Relaxed structures from a DFT study of Mg on Y's site in YOF (R-3m)

They can include metastable forms and reference structures, such as a clean host or a free molecule. Learned potentials proposed many of the starting structures, and made any amorphous part.

A periodic cell (F44MgO44Y43, charge +2, atomic moments summing to 0.9 μB), relaxed in r2SCAN:
132
Lattice="-1.8981 -1.0959 12.5995 -11.3886 2.1917 -6.2998 3.7962 -10.9587 -6.2998" pbc="T T T"
O -7.816 -8.646 -10.204
O -5.74 -7.79 -8.601
O -7.556 -4.335 -8.611
Y -3.774 -8.777 -8.032
Y -5.717 -5.549 -8.034
Mg -7.184 -9.015 -7.707
F -7.719 -6.572 -7.064
F -1.894 -9.874 -6.985
F -3.813 -6.599 -7.007
F -9.473 -3.239 -6.98
F -7.534 -8.796 -5.736
F -0.054 -8.737 -5.658
F -3.765 -8.765 -5.596
F -5.718 -5.519 -5.65
F -1.896 -5.497 -5.626
F -9.576 -5.45 -5.628
F -7.576 -2.191 -5.62
F -9.694 1.204 -5.428
Y 1.73 -9.766 -4.819
Y -5.678 -9.873 -4.55
Y -7.582 -6.591 -4.61
Y -3.801 -6.576 -4.589
Y -5.695 -3.295 -4.573
Y -1.93 -9.861 -4.536
Y -0.019 -6.54 -4.549
Y -9.474 -3.316 -4.534
Y -7.578 -0.019 -4.546
O -5.7 -7.68 -4.027
O -1.882 -7.673 -4.008
O -7.593 -4.408 -4.027
O -3.801 -4.392 -4.026
O -9.48 -1.135 -4.006
O -5.699 -1.102 -4.001
O 1.874 -7.762 -3.926
O 2.877 -10.424 -2.819
O -5.703 -9.865 -2.288
O -7.587 -6.582 -2.309
O -3.787 -6.575 -2.314
O -0.004 -6.531 -2.26
O -9.472 -3.308 -2.27
O -5.686 -3.293 -2.29
O -1.904 -3.281 -2.306
O -7.585 -0.007 -2.296
O -3.795 -0.006 -2.296
O -11.317 0.079 -2.289
O -1.93 -9.871 -2.242
Y -9.457 -7.672 -1.76
Y -5.691 -7.667 -1.752
Y -1.922 -7.648 -1.766
Y -1.895 -1.104 -1.774
Y 1.953 -7.464 -1.681
Y -7.575 -4.401 -1.733
Y -3.799 -4.382 -1.742
Y -0.017 -4.341 -1.744
Y -9.464 -1.114 -1.717
Y -5.687 -1.104 -1.726
F 0.547 -9.08 -1.148
F -7.577 -8.778 -0.672
F -3.812 -8.734 -0.67
F -9.486 -5.522 -0.662
F -5.676 -5.489 -0.689
F -1.916 -5.48 -0.665
F -7.558 -2.189 -0.66
F -3.764 -2.175 -0.665
F 0.007 -2.199 -0.671
F -9.396 1.041 -0.631
F -1.689 -7.801 0.544
F -0.066 -10.899 0.675
F -9.502 -7.759 0.713
F -5.701 -7.659 0.704
F -7.59 -4.41 0.693
F -3.792 -4.36 0.702
F 0.009 -4.392 0.698
F -9.488 -1.113 0.702
F -5.635 -1.069 0.74
F -1.835 -1.046 0.719
Y -3.762 -8.778 1.71
Y -7.466 -8.718 1.744
Y -9.469 -5.476 1.733
Y -5.672 -5.476 1.728
Y -1.879 -5.482 1.741
Y -11.38 -2.184 1.73
Y -7.592 -2.193 1.739
Y -3.791 -2.21 1.74
Y 0.027 -8.778 1.785
Y 0.02 -2.324 1.756
O -3.736 -6.597 2.241
O -5.651 -9.862 2.271
O -1.9 -9.861 2.298
O 1.93 -9.877 2.258
O -7.588 -6.593 2.303
O -0.007 -6.574 2.32
O -9.486 -3.289 2.283
O -5.702 -3.296 2.295
O -1.877 -3.291 2.3
O -11.395 0.02 2.284
O -7.587 -0.003 2.307
O -3.723 0.066 2.387
O -3.797 -8.759 3.996
O 0.018 -8.778 4.001
O -5.689 -5.528 3.988
O -1.889 -5.455 4.017
O -3.816 -2.258 3.991
O -11.389 -2.179 3.994
O -7.606 -2.182 4.03
Y -1.928 -9.852 4.521
Y -11.413 0.014 4.546
Y -3.777 -6.574 4.554
Y 0 -6.574 4.582
Y -5.72 -3.357 4.567
Y -1.863 -3.251 4.577
Y -9.475 -3.249 4.566
Y -3.944 -0.154 4.631
Y -7.631 0.006 4.587
F -1.957 -0.985 5.541
F -0.033 -10.943 5.56
F -1.881 -7.672 5.608
F -7.584 -4.419 5.607
F -3.801 -4.391 5.617
F 0.014 -4.385 5.613
F -5.709 -1.152 5.614
F -9.585 -1.04 5.68
F -1.886 -3.251 6.947
F 0.003 -6.623 7.027
F -5.706 -3.295 6.988
F -7.574 -0.018 6.973
Y -3.809 -4.379 8.007
Y -5.705 -1.11 8.046
Y -1.891 -1.092 7.987
O -1.905 -5.462 8.579
O -3.787 -2.182 8.559
O -1.907 -1.09 10.296

A periodic cell (F22MgO22Y21, charge +1), relaxed in r2SCAN:
66
Lattice="7.5924 -6.5752 0 -7.5924 -2.1917 6.2998 -1.8981 -7.6711 -6.2998" pbc="T T T"
F -0.482 -8.515 -5.175
Y 3.666 -13.081 -4.701
Y 1.927 -9.862 -4.553
O 0.063 -11.03 -4.041
O 3.807 -10.933 -4.047
O -2.729 -7.192 -2.974
O 0 -6.669 -2.364
O 0 -13.219 -2.309
O -5.673 -9.912 -2.327
O -1.83 -9.892 -2.34
O 1.948 -9.853 -2.28
O 5.731 -9.849 -2.326
O -3.882 -6.518 -2.33
Y 0.052 -11.001 -1.762
Y -3.755 -10.936 -1.751
Y -5.713 -7.764 -1.753
Y 1.903 -7.671 -1.77
Y 5.73 -7.672 -1.77
Y -0.015 -4.464 -1.77
Y 3.869 -10.9 -1.728
Mg -1.644 -7.944 -1.473
F 1.966 -12.12 -0.785
F -3.748 -8.74 -0.752
F -1.86 -12.159 -0.659
F -7.534 -8.854 -0.685
F 0.022 -8.812 -0.707
F 1.888 -5.508 -0.722
F -1.902 -5.438 -0.695
F 0.075 -2.258 -0.687
F 3.929 -8.722 -0.641
F -5.9 -11.941 -0.55
F -3.754 -10.975 0.613
F 0.052 -10.988 0.633
F -1.84 -7.706 0.564
F 1.905 -7.704 0.645
F -3.828 -4.379 0.649
F 3.782 -4.377 0.616
F -5.681 -7.67 0.657
F 0.021 -4.444 0.687
F -1.874 -14.504 0.782
F -1.637 -1.003 0.816
Y -1.873 -12.059 1.702
Y -3.738 -8.787 1.663
Y 0.021 -8.782 1.693
Y 3.817 -8.792 1.717
Y -7.447 -8.676 1.73
Y -5.666 -5.475 1.69
Y -1.914 -5.533 1.685
Y 1.893 -5.546 1.715
Y -0.006 -2.416 1.732
O -5.629 -9.871 2.22
O -3.775 -6.608 2.232
O 3.79 -6.607 2.248
O -1.863 -9.88 2.251
O 1.911 -9.867 2.274
O -0.024 -6.605 2.286
O -7.573 -6.548 2.264
O -1.916 -3.358 2.258
O -5.68 -5.512 3.948
O -3.77 -8.784 3.961
O 0.008 -8.781 3.985
O -1.931 -5.475 4.032
Y -3.817 -6.6 4.508
Y -0.009 -6.598 4.546
Y -5.709 -3.321 4.504
F -1.917 -7.689 5.583

A periodic cell (F44MgO44Y43, charge +2, atomic moments summing to 0.9 μB), relaxed in r2SCAN:
132
Lattice="-1.8981 -1.0959 12.5995 -11.3886 2.1917 -6.2998 3.7962 -10.9587 -6.2998" pbc="T T T"
O -7.848 -8.643 -10.145
O -5.743 -7.779 -8.599
O -7.568 -4.332 -8.594
Y -3.78 -8.78 -8.03
Y -5.721 -5.542 -8.027
Mg -7.19 -9.005 -7.699
F -7.731 -6.587 -7.062
F -1.898 -9.874 -6.982
F -3.822 -6.601 -6.999
F -9.48 -3.238 -6.97
F -7.534 -8.807 -5.724
F -0.057 -8.736 -5.653
F -3.765 -8.762 -5.582
F -5.729 -5.522 -5.646
F -1.896 -5.505 -5.622
F -9.559 -5.442 -5.612
F -7.575 -2.184 -5.615
F -9.751 1.241 -5.436
Y 1.73 -9.765 -4.812
Y -7.584 -6.584 -4.602
Y -3.802 -6.578 -4.579
Y -5.696 -3.292 -4.564
Y -5.689 -9.869 -4.54
Y -1.932 -9.857 -4.528
Y -0.023 -6.54 -4.54
Y -9.475 -3.31 -4.524
Y -7.575 -0.02 -4.535
O -5.705 -7.678 -4.015
O -1.881 -7.671 -3.997
O -7.589 -4.399 -4.018
O -3.805 -4.391 -4.023
O -9.483 -1.126 -4.002
O -5.7 -1.102 -3.988
O 1.873 -7.762 -3.918
O 2.838 -10.421 -2.771
O -5.704 -9.861 -2.279
O -7.589 -6.571 -2.307
O -3.79 -6.577 -2.308
O -0.005 -6.529 -2.252
O -9.465 -3.307 -2.254
O -5.69 -3.293 -2.275
O -1.912 -3.278 -2.304
O -7.586 -0.012 -2.287
O -3.795 0.001 -2.295
O -11.321 0.079 -2.27
O -1.936 -9.866 -2.237
Y -9.456 -7.671 -1.757
Y -1.922 -7.647 -1.756
Y -1.897 -1.101 -1.764
Y -5.695 -7.663 -1.748
Y 1.944 -7.47 -1.671
Y -7.572 -4.398 -1.722
Y -3.795 -4.385 -1.737
Y -0.022 -4.337 -1.736
Y -9.466 -1.109 -1.706
Y -5.685 -1.101 -1.716
F 0.494 -9.051 -1.08
F -7.569 -8.756 -0.682
F -3.808 -8.727 -0.657
F -5.675 -5.501 -0.675
F -1.929 -5.464 -0.662
F -3.759 -2.165 -0.656
F -0.003 -2.203 -0.673
F -9.498 -5.547 -0.637
F -7.555 -2.174 -0.636
F -9.391 1.052 -0.628
F -1.691 -7.756 0.564
F -0.065 -10.914 0.695
F -9.495 -7.804 0.734
F -5.709 -7.667 0.723
F -7.596 -4.405 0.691
F 0.002 -4.389 0.705
F -3.804 -4.348 0.716
F -9.504 -1.103 0.707
F -1.822 -1.039 0.735
F -5.626 -1.063 0.753
Y -3.776 -8.777 1.719
Y -9.474 -5.467 1.746
Y -5.675 -5.47 1.736
Y -1.881 -5.489 1.746
Y -11.386 -2.178 1.74
Y -3.793 -2.207 1.749
Y 0.026 -8.775 1.781
Y -7.479 -8.712 1.752
Y 0.01 -2.32 1.769
Y -7.596 -2.189 1.751
O -3.747 -6.596 2.249
O -5.661 -9.869 2.276
O 1.93 -9.874 2.262
O -1.903 -9.85 2.293
O -7.597 -6.582 2.306
O 0 -6.57 2.332
O -9.489 -3.286 2.293
O -5.711 -3.29 2.304
O -1.881 -3.29 2.308
O -11.403 0.021 2.299
O -7.592 -0.004 2.311
O -3.724 0.074 2.398
O -3.802 -8.756 4.003
O 0.019 -8.777 3.999
O -5.693 -5.526 3.996
O -1.895 -5.458 4.024
O -3.82 -2.253 3.998
O -11.394 -2.175 4.004
O -7.616 -2.175 4.049
Y -1.925 -9.848 4.523
Y -3.783 -6.572 4.562
Y -0.002 -6.574 4.588
Y -5.726 -3.351 4.575
Y -9.485 -3.243 4.58
Y -1.868 -3.249 4.583
Y -3.942 -0.145 4.633
Y -11.419 0.021 4.559
Y -7.636 0.009 4.595
F -1.969 -0.979 5.548
F -0.037 -10.937 5.567
F -1.874 -7.672 5.612
F -7.582 -4.418 5.62
F -3.809 -4.389 5.63
F 0.008 -4.394 5.618
F -5.708 -1.142 5.616
F -9.606 -1.027 5.699
F 0.002 -6.62 7.041
F -5.71 -3.281 6.997
F -1.882 -3.244 6.951
F -7.581 -0.02 6.978
Y -3.814 -4.378 8.014
Y -1.897 -1.088 7.996
Y -5.707 -1.105 8.052
O -1.91 -5.46 8.582
O -3.788 -2.183 8.57
O -1.913 -1.083 10.305

A periodic cell (F22MgO22Y21, charge +2, net moment 1 μB), relaxed in HSE06:
66
Lattice="7.5924 -6.5752 0 -7.5924 -2.1917 6.2998 -1.8981 -7.6711 -6.2998" pbc="T T T"
F -0.24 -8.641 -5.354
Y 3.592 -13.031 -4.807
Y -1.918 -9.996 -4.552
Y 1.867 -9.815 -4.527
O -0.003 -10.993 -4.01
O 1.951 -14.167 -3.898
O 3.746 -11.017 -3.932
O -2.181 -7.503 -3.864
O -2.835 -7.116 -2.8
O -0.055 -13.17 -2.251
O -1.844 -9.789 -2.297
O 1.879 -9.797 -2.272
O 5.701 -9.792 -2.333
O -0.06 -6.676 -2.282
Y -0.018 -10.947 -1.763
Y 5.712 -7.637 -1.782
Y -3.794 -10.903 -1.724
Y 3.828 -10.729 -1.68
Y -5.859 -7.811 -1.666
Y 1.901 -7.616 -1.744
Y -0.067 -4.437 -1.721
Mg -1.5 -7.916 -1.389
F 2.422 -12.35 -1.165
F -1.936 -12.026 -0.68
F -3.892 -8.685 -0.73
F 3.835 -8.694 -0.673
F 1.848 -5.493 -0.705
F -2.037 -5.4 -0.732
F 0.003 -2.218 -0.664
F -5.834 -11.977 -0.59
F -7.604 -8.821 -0.65
F 0.073 -8.821 -0.585
F 0.178 -11.154 0.545
F -1.866 -7.66 0.581
F 3.717 -4.36 0.631
F -1.934 -14.299 0.713
F -3.814 -10.976 0.708
F -5.792 -7.586 0.698
F 5.753 -7.594 0.725
F -0.037 -4.399 0.712
F -3.914 -4.309 0.698
F 1.955 -7.626 0.758
Y -1.9 -12.063 1.726
Y -3.759 -8.757 1.69
Y -1.945 -5.473 1.719
Y 3.778 -8.755 1.776
Y -7.508 -8.7 1.784
Y 0.02 -8.734 1.764
Y -5.707 -5.465 1.796
Y 1.865 -5.494 1.778
O -1.848 -9.863 2.223
O 1.857 -9.852 2.335
O -5.67 -9.808 2.272
O -7.629 -6.582 2.348
O -3.802 -6.574 2.257
O -0.049 -6.557 2.306
O -1.92 -3.279 2.3
O -3.777 -8.747 3.959
O -0.023 -8.728 4.027
O -5.733 -5.498 3.995
O -1.961 -5.428 4.013
O -3.842 -2.242 3.993
Y -3.844 -6.551 4.508
Y -0.064 -6.532 4.557
Y -5.754 -3.319 4.571
F -1.961 -7.625 5.568

A periodic cell (F22MgO22Y21, charge +1), relaxed in HSE06:
66
Lattice="7.5924 -6.5752 0 -7.5924 -2.1917 6.2998 -1.8981 -7.6711 -6.2998" pbc="T T T"
F -0.15 -8.689 -5.466
Y 3.693 -13.099 -4.721
Y -1.937 -9.902 -4.515
Y 1.87 -9.83 -4.527
O -0.009 -10.965 -4
O -2.02 -7.601 -3.992
O 1.899 -7.625 -4.014
O 1.924 -14.187 -3.901
O 3.757 -11.006 -3.928
O -2.844 -7.129 -2.857
O -1.867 -9.82 -2.274
O 1.879 -9.812 -2.263
O 5.702 -9.775 -2.331
O -0.051 -13.154 -2.249
O -0.034 -6.637 -2.243
Y -0.03 -10.936 -1.759
Y 5.703 -7.625 -1.776
Y -3.8 -10.909 -1.724
Y 3.844 -10.756 -1.698
Y -5.844 -7.817 -1.675
Y 1.893 -7.622 -1.738
Y -0.063 -4.423 -1.701
Mg -1.562 -7.876 -1.5
F 2.446 -12.368 -1.168
F -1.938 -12.014 -0.677
F -7.619 -8.804 -0.666
F -3.95 -8.745 -0.675
F 3.809 -8.719 -0.691
F 1.878 -5.477 -0.676
F -2.011 -5.324 -0.675
F -0.022 -2.19 -0.665
F -5.786 -12.015 -0.617
F 0.033 -8.807 -0.614
F -1.9 -7.639 0.537
F 0.178 -11.146 0.551
F -1.921 -14.228 0.684
F -3.819 -10.988 0.725
F -5.806 -7.571 0.705
F 1.939 -7.638 0.738
F 5.663 -7.637 0.689
F -0.015 -4.376 0.722
F 3.763 -4.376 0.676
F -3.938 -4.32 0.706
Y -1.905 -12.061 1.732
Y -3.785 -8.747 1.696
Y 0.006 -8.725 1.745
Y -1.932 -5.466 1.716
Y 3.765 -8.761 1.774
Y -7.585 -8.719 1.823
Y -5.712 -5.478 1.818
Y 1.878 -5.469 1.776
O -1.862 -9.845 2.216
O 1.835 -9.855 2.333
O -3.797 -6.57 2.278
O -0.04 -6.556 2.293
O -1.926 -3.274 2.301
O -7.635 -6.578 2.364
O -3.785 -8.746 3.976
O -0.028 -8.727 4.017
O -5.723 -5.497 4.021
O -1.943 -5.436 4.014
O -3.857 -2.251 3.995
Y -3.821 -6.555 4.54
Y -0.056 -6.535 4.556
Y -5.76 -3.314 4.582
F -1.929 -7.636 5.591

A periodic cell (F22MgO22Y21, net moment 1 μB), relaxed in HSE06:
66
Lattice="7.5924 -6.5752 0 -7.5924 -2.1917 6.2998 -1.8981 -7.6711 -6.2998" pbc="T T T"
F -0.125 -8.7 -5.519
Y 3.75 -13.132 -4.642
Y -1.923 -9.869 -4.499
Y 1.892 -9.849 -4.539
O 3.782 -11.001 -3.98
O 0.004 -10.944 -3.984
O 1.89 -7.657 -4.006
O -2.012 -7.605 -3.939
O -0.002 -13.156 -2.295
O 1.923 -9.858 -2.289
O -1.89 -9.819 -2.267
O 5.691 -9.825 -2.344
O -3.504 -6.746 -2.344
O -0.043 -6.61 -2.262
Y 5.693 -7.659 -1.77
Y -3.79 -10.929 -1.734
Y 0.003 -10.937 -1.743
Y 3.862 -10.942 -1.746
Mg -1.726 -7.774 -1.688
Y -5.688 -7.743 -1.738
Y 1.88 -7.665 -1.74
Y -0.024 -4.406 -1.722
F 2.071 -12.156 -0.837
F -5.755 -12.009 -0.651
F -1.901 -12.049 -0.695
F -7.565 -8.781 -0.709
F 0.038 -8.793 -0.672
F 3.821 -8.783 -0.693
F 1.889 -5.474 -0.7
F -0.007 -2.199 -0.705
F -3.961 -8.854 -0.623
F -1.902 -5.282 -0.622
F -1.916 -7.647 0.516
F 0.064 -11.037 0.64
F -1.887 -14.261 0.674
F -3.795 -11.02 0.725
F 5.703 -7.66 0.681
F -5.755 -7.628 0.728
F 1.932 -7.648 0.698
F -3.859 -4.365 0.725
F 0.044 -4.352 0.735
F 3.771 -4.37 0.676
Y -1.897 -12.056 1.725
Y -3.796 -8.759 1.702
Y 3.783 -8.774 1.734
Y -0.009 -8.746 1.701
Y -1.907 -5.48 1.712
Y -7.601 -8.739 1.808
Y -5.696 -5.484 1.755
Y 1.891 -5.464 1.754
O -1.883 -9.844 2.242
O 1.858 -9.852 2.294
O -7.61 -6.572 2.329
O -3.781 -6.585 2.28
O -0.018 -6.574 2.276
O 3.816 -6.546 2.325
O -1.903 -3.287 2.298
O -3.794 -8.766 3.992
O -0.02 -8.748 3.993
O -5.692 -5.482 3.987
O -1.911 -5.465 4.009
O -3.821 -2.218 3.961
Y -3.803 -6.57 4.539
Y -0.002 -6.564 4.543
Y -5.726 -3.286 4.549
F -1.912 -7.658 5.607

A periodic cell (F22MgO22Y21, charge -1), relaxed in HSE06:
66
Lattice="7.5924 -6.5752 0 -7.5924 -2.1917 6.2998 -1.8981 -7.6711 -6.2998" pbc="T T T"
F 0.027 -8.795 -5.629
Y 3.813 -13.166 -4.552
Y 1.909 -9.865 -4.552
Y -1.894 -9.849 -4.56
O -1.899 -7.664 -4.131
O 3.799 -10.994 -3.991
O -0.001 -10.944 -3.983
O 1.893 -7.662 -4.006
O 0.012 -13.14 -2.279
O -5.708 -9.87 -2.323
O 1.914 -9.868 -2.319
O 5.684 -9.857 -2.312
O -1.896 -9.76 -2.298
O -3.709 -6.631 -2.279
O -0.082 -6.634 -2.284
Mg -1.896 -7.674 -2.045
Y -3.774 -10.912 -1.752
Y 3.82 -11.007 -1.733
Y -0.015 -10.904 -1.737
Y -5.64 -7.672 -1.73
Y 1.857 -7.681 -1.743
Y 5.679 -7.672 -1.745
Y -0.037 -4.437 -1.726
F -5.678 -12.047 -0.703
F -1.905 -12.001 -0.724
F 1.921 -12.048 -0.703
F -7.584 -8.78 -0.691
F 3.781 -8.786 -0.693
F 1.876 -5.495 -0.713
F -0.018 -2.196 -0.692
F -3.922 -8.85 -0.613
F 0.127 -8.842 -0.608
F -1.901 -5.338 -0.614
F -1.887 -14.19 0.653
F -3.787 -11.011 0.729
F -0.013 -11.023 0.714
F -1.902 -7.662 0.722
F 5.655 -7.686 0.671
F -5.727 -7.631 0.709
F 1.936 -7.632 0.721
F -3.834 -4.374 0.731
F 0.048 -4.377 0.715
F 3.772 -4.38 0.684
Y -7.603 -8.776 1.748
Y -3.785 -8.753 1.723
Y 3.785 -8.767 1.741
Y -0.027 -8.748 1.72
Y -1.897 -5.492 1.725
Y -1.902 -12.062 1.752
Y -5.715 -5.481 1.763
Y 1.911 -5.469 1.771
O -1.902 -9.864 2.294
O 1.868 -9.857 2.296
O -7.605 -6.599 2.331
O -3.806 -6.57 2.305
O 0.012 -6.567 2.302
O 3.815 -6.562 2.317
O -1.885 -3.282 2.292
O -3.804 -8.767 4.008
O -0.017 -8.757 4.01
O -5.704 -5.481 4.012
O -1.893 -5.474 4.002
Y -3.794 -6.569 4.554
Y 0.007 -6.564 4.556
Y -5.708 -3.285 4.552
F -1.903 -7.662 5.62

A periodic cell (F22MgO22Y21, charge +3), relaxed in HSE06:
66
Lattice="7.5924 -6.5752 0 -7.5924 -2.1917 6.2998 -1.8981 -7.6711 -6.2998" pbc="T T T"
F -0.28 -8.623 -5.345
Y 3.612 -13.019 -4.767
Y -1.889 -10.06 -4.526
Y 1.856 -9.78 -4.521
O 0.077 -10.995 -3.975
O 3.71 -10.957 -4.013
O 1.843 -7.576 -3.964
O 1.961 -14.207 -3.911
O -1.547 -7.236 -3.191
O -2.816 -6.797 -2.702
O 5.681 -9.77 -2.405
O -0.473 -6.673 -2.418
O -0.056 -13.198 -2.262
O -1.897 -9.951 -2.288
O 1.943 -9.813 -2.229
Y 0.034 -10.989 -1.757
Y -3.833 -11.006 -1.739
Y 3.886 -10.81 -1.721
Y -5.819 -7.814 -1.725
Y 1.981 -7.712 -1.705
Y -0.102 -4.286 -1.745
Mg -1.911 -8.205 -1.298
F 2.337 -12.317 -1.209
F 1.619 -5.604 -1.002
F -3.812 -8.692 -0.777
F -7.582 -8.814 -0.686
F -0.031 -8.729 -0.694
F -0.069 -2.213 -0.691
F -1.956 -12.14 -0.638
F -5.853 -12.025 -0.556
F 3.963 -8.681 -0.616
F -1.923 -5.176 -0.593
F 0.159 -11.063 0.546
F -1.941 -7.651 0.6
F -5.726 -7.585 0.626
F 3.634 -4.531 0.563
F -3.851 -10.902 0.683
F 1.964 -7.614 0.684
F 0.11 -4.383 0.726
F -3.972 -4.341 0.656
F -1.928 -14.433 0.76
F -1.492 -0.87 1.04
Y -7.476 -8.622 1.58
Y -1.924 -12.035 1.683
Y -3.79 -8.747 1.723
Y 0.02 -8.732 1.716
Y -1.954 -5.505 1.704
Y 3.791 -8.792 1.778
Y 1.87 -5.51 1.8
Y -5.698 -5.433 1.781
O -1.859 -9.841 2.196
O 1.873 -9.82 2.313
O -7.612 -6.562 2.297
O -3.836 -6.58 2.273
O -0.054 -6.569 2.284
O -1.934 -3.337 2.261
O -3.78 -8.787 3.969
O -0.006 -8.739 3.988
O -5.747 -5.451 3.992
O -1.99 -5.487 4.017
O -3.823 -2.266 4.007
Y -1.861 -9.81 4.463
Y -3.88 -6.579 4.511
Y -0.085 -6.567 4.529
Y -5.747 -3.305 4.549
F -1.953 -7.688 5.586

A periodic cell (F22MgO22Y21, charge +3), relaxed in DD-RSH-CAM:
66
Lattice="7.5924 -6.5752 0 -7.5924 -2.1917 6.2998 -1.8981 -7.6711 -6.2998" pbc="T T T"
F -0.287 -8.626 -5.34
Y 3.608 -13.023 -4.78
Y -1.885 -10.053 -4.531
Y 1.861 -9.783 -4.517
O 0.079 -10.997 -3.967
O 3.715 -10.962 -4.031
O 1.957 -14.206 -3.92
O 1.838 -7.572 -3.94
O -1.676 -7.115 -3.262
O -2.902 -6.767 -2.676
O 5.675 -9.776 -2.411
O -0.612 -6.762 -2.402
O -0.058 -13.203 -2.26
O -5.716 -9.935 -2.295
O -1.88 -9.917 -2.308
O 1.959 -9.821 -2.233
Y 0.027 -10.977 -1.751
Y -3.812 -10.985 -1.742
Y 3.891 -10.841 -1.733
Y -5.82 -7.814 -1.725
Y 2.035 -7.731 -1.685
Y -0.098 -4.291 -1.732
Mg -1.876 -8.168 -1.31
F 2.341 -12.33 -1.228
F 1.579 -5.652 -1.023
F -3.775 -8.687 -0.782
F -1.951 -12.091 -0.654
F -7.561 -8.823 -0.675
F -0.022 -8.776 -0.658
F -0.063 -2.219 -0.716
F -5.849 -12.016 -0.554
F 3.949 -8.671 -0.629
F -1.915 -5.133 -0.57
F 0.163 -11.12 0.558
F -5.727 -7.607 0.634
F -1.927 -7.637 0.597
F 3.639 -4.526 0.561
F -1.926 -14.392 0.717
F -3.855 -10.894 0.699
F 1.969 -7.629 0.699
F 0.128 -4.37 0.728
F -3.986 -4.337 0.655
F -1.479 -0.86 1.023
Y -7.483 -8.644 1.584
Y -1.914 -12.041 1.681
Y -3.781 -8.75 1.725
Y 0.025 -8.726 1.718
Y -1.948 -5.503 1.706
Y 3.78 -8.804 1.785
Y 1.875 -5.507 1.808
Y -5.698 -5.447 1.796
O -1.846 -9.841 2.195
O 1.867 -9.835 2.324
O -7.606 -6.607 2.331
O -3.828 -6.581 2.273
O -0.049 -6.565 2.286
O -1.928 -3.33 2.261
O -3.763 -8.784 3.966
O 0 -8.73 3.992
O -5.734 -5.463 4.002
O -1.978 -5.475 4.019
Y -1.847 -9.816 4.456
Y -3.855 -6.573 4.507
Y -0.083 -6.561 4.534
Y -5.741 -3.31 4.554
F -1.958 -7.684 5.581

A periodic cell (F22MgO22Y21, charge +2, net moment 1 μB), relaxed in DD-RSH-CAM:
66
Lattice="7.5924 -6.5752 0 -7.5924 -2.1917 6.2998 -1.8981 -7.6711 -6.2998" pbc="T T T"
F -0.244 -8.639 -5.332
Y 3.596 -13.036 -4.809
Y -1.913 -9.999 -4.554
Y 1.867 -9.815 -4.525
O 0.001 -10.997 -4.007
O 1.951 -14.168 -3.896
O 3.747 -11.021 -3.928
O -2.175 -7.504 -3.875
O -2.791 -7.144 -2.811
O -0.061 -13.173 -2.251
O -1.84 -9.79 -2.295
O 1.881 -9.794 -2.272
O 5.697 -9.78 -2.334
O -0.057 -6.678 -2.279
Y -0.019 -10.949 -1.764
Y 5.713 -7.627 -1.784
Y -3.801 -10.901 -1.727
Y 3.83 -10.721 -1.675
Y -5.87 -7.818 -1.661
Y 1.905 -7.611 -1.746
Y -0.066 -4.431 -1.721
Mg -1.465 -7.934 -1.391
F 2.446 -12.364 -1.201
F -1.941 -12.024 -0.683
F -3.933 -8.721 -0.708
F 3.83 -8.693 -0.674
F 1.848 -5.493 -0.704
F -2.023 -5.348 -0.712
F 0.009 -2.215 -0.664
F -5.846 -11.972 -0.581
F -7.602 -8.83 -0.646
F 0.072 -8.823 -0.584
F 0.185 -11.17 0.533
F -1.867 -7.66 0.55
F 3.723 -4.366 0.632
F -1.938 -14.292 0.706
F -3.812 -10.987 0.716
F -5.806 -7.576 0.697
F 5.747 -7.593 0.717
F -0.031 -4.39 0.718
F -3.924 -4.306 0.699
F 1.954 -7.626 0.766
Y -1.9 -12.063 1.73
Y -3.759 -8.752 1.693
Y -1.946 -5.469 1.721
Y 3.772 -8.76 1.779
Y -7.503 -8.699 1.785
Y 0.014 -8.722 1.767
Y -5.711 -5.468 1.806
Y 1.862 -5.496 1.778
O -1.848 -9.858 2.217
O 1.844 -9.853 2.332
O -5.667 -9.806 2.271
O -3.801 -6.572 2.256
O -0.056 -6.551 2.303
O -1.918 -3.275 2.299
O -7.635 -6.585 2.355
O -3.777 -8.749 3.962
O -0.024 -8.725 4.027
O -5.727 -5.499 3.997
O -1.966 -5.422 4.015
O -3.849 -2.243 3.986
Y -3.84 -6.558 4.508
Y -0.074 -6.532 4.553
Y -5.756 -3.318 4.561
F -1.962 -7.619 5.574

A periodic cell (F22MgO22Y21, charge +1), relaxed in DD-RSH-CAM:
66
Lattice="7.5924 -6.5752 0 -7.5924 -2.1917 6.2998 -1.8981 -7.6711 -6.2998" pbc="T T T"
F -0.147 -8.69 -5.453
Y 3.697 -13.102 -4.71
Y -1.932 -9.906 -4.519
Y 1.874 -9.831 -4.528
O -0.005 -10.968 -3.997
O -2.012 -7.606 -4.003
O 1.902 -7.622 -4.011
O 1.921 -14.191 -3.898
O 3.758 -11.004 -3.923
O -2.801 -7.152 -2.879
O -0.056 -13.159 -2.25
O -1.863 -9.827 -2.276
O 1.878 -9.807 -2.265
O 5.701 -9.767 -2.334
O -0.024 -6.635 -2.244
Y -0.034 -10.938 -1.759
Y 5.704 -7.622 -1.775
Y -3.804 -10.909 -1.722
Y 3.841 -10.745 -1.695
Y -5.853 -7.824 -1.674
Y 1.897 -7.621 -1.737
Y -0.065 -4.418 -1.697
Mg -1.544 -7.883 -1.511
F 2.463 -12.381 -1.198
F -1.943 -12.011 -0.678
F -7.614 -8.807 -0.671
F -3.986 -8.775 -0.659
F 3.806 -8.721 -0.694
F 1.879 -5.479 -0.677
F -2.004 -5.28 -0.66
F -0.016 -2.186 -0.67
F -5.793 -12.016 -0.613
F 0.029 -8.807 -0.617
F 0.185 -11.157 0.541
F -1.9 -7.638 0.521
F -1.926 -14.225 0.685
F -3.819 -10.995 0.734
F -5.817 -7.566 0.707
F 1.934 -7.638 0.746
F 5.662 -7.632 0.689
F -0.011 -4.37 0.729
F 3.771 -4.382 0.68
F -3.945 -4.314 0.71
Y -1.91 -12.063 1.733
Y -3.787 -8.751 1.695
Y 0.003 -8.722 1.744
Y -1.935 -5.461 1.716
Y 3.761 -8.759 1.772
Y -7.58 -8.721 1.822
Y -5.716 -5.476 1.821
Y 1.881 -5.469 1.776
O -1.862 -9.841 2.215
O 1.828 -9.855 2.338
O -3.799 -6.571 2.278
O -0.047 -6.553 2.294
O -1.927 -3.27 2.304
O -7.638 -6.578 2.37
O -3.781 -8.742 3.975
O -0.031 -8.721 4.015
O -5.724 -5.496 4.016
O -1.946 -5.437 4.012
O -3.863 -2.258 3.987
Y -3.824 -6.554 4.544
Y -0.06 -6.531 4.56
Y -5.762 -3.314 4.584
F -1.93 -7.633 5.599
